Relaxed structures: SnSiO4

Films of SnSiO4 with (010) faces were cut to different thicknesses. Each has the bulk's composition, and bare surfaces. Indices refer to the conventional cell of the ordered crystal (Cmmm). On the tetragonal axes of the simpler crystal in which Si and Sn aren't told apart, (010) is of the type {110}. The in-plane lattice was held at the bulk's, and all atoms relaxed.

The (010) surface of SnSiO4 (Cmmm), 16.1 Å film, relaxed in PBEsol (Quantum ESPRESSO):
30
Lattice="2.9547 0 0 0 6.2714 0 0 0 28.1524" pbc="T T F"
O 0 0 6.442
Si 1.477 0 7.376
O 1.477 1.828 7.398
O 1.477 4.443 7.398
Sn 0 3.136 7.768
O 0 0 8.733
O 0 3.136 9.759
Sn 0 0 10.794
O 1.477 1.396 10.876
Si 1.477 3.136 10.926
O 1.477 4.875 10.876
O 0 3.136 12.013
O 0 0 12.926
Si 1.477 0 14.076
O 1.477 1.763 14.076
Sn 0 3.136 14.076
O 1.477 4.508 14.076
O 0 0 15.226
O 0 3.136 16.139
Si 1.477 3.136 17.226
O 1.477 1.396 17.277
O 1.477 4.875 17.277
Sn 0 0 17.359
O 0 3.136 18.393
O 0 0 19.419
Sn 0 3.136 20.384
Si 1.477 0 20.776
O 1.477 1.828 20.755
O 1.477 4.443 20.755
O 0 0 21.71
